Crystal record: KMnF3 (Imma)

The starting structure is Materials Project mp-1205353.

Method
VASP relaxed the atoms and the lattice in PBE+U, with PBE PAW potentials (F, K_sv, Mn_pv), a 520 eV cutoff, Gaussian smearing of 0.05 eV, U = 3.9 eV on Mn d and 5×5×5 k-points along the computed cell's own vectors. r2SCAN was run once at that geometry, with no U, from the same starting spins. The spins are collinear and spin–orbit coupling is left out, so no moment has an orbital part. An atom's moment is the part within a sphere round it, so the atoms' moments needn't add up to the cell's. In a test, such moments on V to Ni lay typically 0.2 to 0.4 μB from measured ordered moments. In a test, a search of spin orders like the one below ended with antiparallel spins for three in four known antiferromagnets, and with parallel ones for seven in eight ferromagnets.

Computing times, on virtual CPUs of a shared Intel Xeon server
Method | k-points | Work | Runs | Total CPU time
PBE+U (VASP) | 5×5×5 | 1 cell of 10 atoms, relaxed | 7 | 1.7 h
r2SCAN (VASP) | 5×5×5 | 1 cell of 10 atoms, fixed geometry | 1 | 29 min
A total includes any relaxation, mostly from another method's geometry, and further runs for band edges, spin states, other properties or references, whose cells and meshes can differ.

The PBE+U formation energy is against the pure elements, each relaxed by the same method but with no U on Mn. It includes the fitted corrections of Wang et al. (2021) that the Materials Project uses: −0.462 eV for each F and −1.668 eV for each Mn. In a test on known compounds, such values lay typically 0.05 eV per atom from measured enthalpies, and over 0.18 in one case of ten. It doesn't show whether the crystal is stable against other compounds.

Structure
The crystal is orthorhombic (Imma). Its 10-atom cell in fractional coordinates:
a, b, c = 6.005, 6.005, 6.005 Å; α, β, γ = 120.01°, 90.25°, 119.7°
F 0.7969 0.5469 0.25
F 0.2031 0.4531 0.75
F 0.2744 0 0.7744
F 0.7256 0.5 0.7256
F 0.7256 0 0.2256
F 0.2744 0.5 0.2744
K 0.7474 0.9974 0.75
K 0.2526 0.0026 0.25
Mn 0 0.5 0.5
Mn 0.5 0.5 0

Spin moments in μB, in the same order of atoms:
PBE+U: 0.00 0.00 0.00 0.00 0.00 0.00 0.00 0.00 4.66 −4.66
r2SCAN: 0.00 0.00 0.00 0.00 0.00 0.00 0.00 0.00 4.59 −4.59

Results
Net spin moment of the 10-atom cell: PBE+U gives 0.00 μB, r2SCAN gives 0.00 μB
Formation energy: PBE+U gives −3.036 eV/atom
Volume: PBE+U gives 15.35 Å³ per atom

In PBE+U the state given has antiparallel spins that cancel, and a gap at the computed k-points. Its spins started with sizes of 5 μB on Mn. The crystal was first relaxed from a start with parallel spins, and two other patterns of signs were then tried at that geometry. The lower lay 20 meV per atom of Mn below the first state, so it was relaxed in its turn and is the one given. The first had parallel spins, with a net moment of 10.00 μB for this cell. An order that wasn't tried may lie lower. The relaxation kept the symmetry of the atoms and their starting spins. Any distortions of under 0.02 Å were then averaged out.